Trigonal Na2Sc2Ti3SnO12 from first principles

Na2Sc2Ti3SnO12 was derived from NaScPb2O6 (R3) by replacing Pb by Ti, then replacing 25% of the Ti by Sn in an ordered pattern.

Method
Structure relaxed by r2SCAN in the program VASP. Also run on that structure: the hybrid HSE06 (VASP).

Computing times, on virtual CPUs of a shared AMD EPYC server
Method | k-points | One run
r2SCAN (VASP) | 4×4×4 | 3.9 min on 4 CPUs
HSE06 (VASP) | 3×3×3 | 22 min on 16 CPUs
One run is the wall time to compute the 20-atom cell from scratch, at fixed geometry with those k-points, plus any analysis of its bands, orbitals and charges, which differs between methods.

Structure
{"space_group": "R3 (No. 146, hexagonal axes)", "abc_angstrom": [5.314, 5.314, 27.459], "angles": [90, 90, 120], "sites": [["O", "9b", 0.002, 0.6247, 0.2713], ["O", "9b", 0.2909, 0.3312, 0.1069], ["O", "9b", 0.3193, 0.0836, 0.1914], ["O", "9b", 0.4193, 0.0305, 0.0241], ["Na", "3a", 0, 0, 0.0021], ["Na", "3a", 0, 0, 0.5109], ["Sc", "3a", 0, 0, 0.248], ["Sc", "3a", 0, 0, 0.7459], ["Sn", "3a", 0, 0, 0.3928], ["Ti", "3a", 0, 0, 0.8903], ["Ti", "3a", 0, 0, 0.1406], ["Ti", "3a", 0, 0, 0.6393]]}

Properties
Property | Method and value
Band gap (eV) | r2SCAN gives 3.38, HSE06 gives 4.55
Formation energy (eV/atom) | r2SCAN gives −3.056
Volume per atom (Å³) | r2SCAN gives 11.19
Harmonic-mean electron mass (m_e) | r2SCAN gives 2.253

In r2SCAN the gap is indirect; the valence edge is mainly O p; the conduction edge is mainly Ti d. mBJ in the program VASP has no result, as it failed a test of convergence.

Stability
At 0 K, the machine-learned potential MACE-MPA-0 finds no imaginary vibration in a supercell of 80 atoms. Its r2SCAN energy of mixing from NaScTi2O6 and NaScSn2O6 in the R3 structure is +17 meV/atom.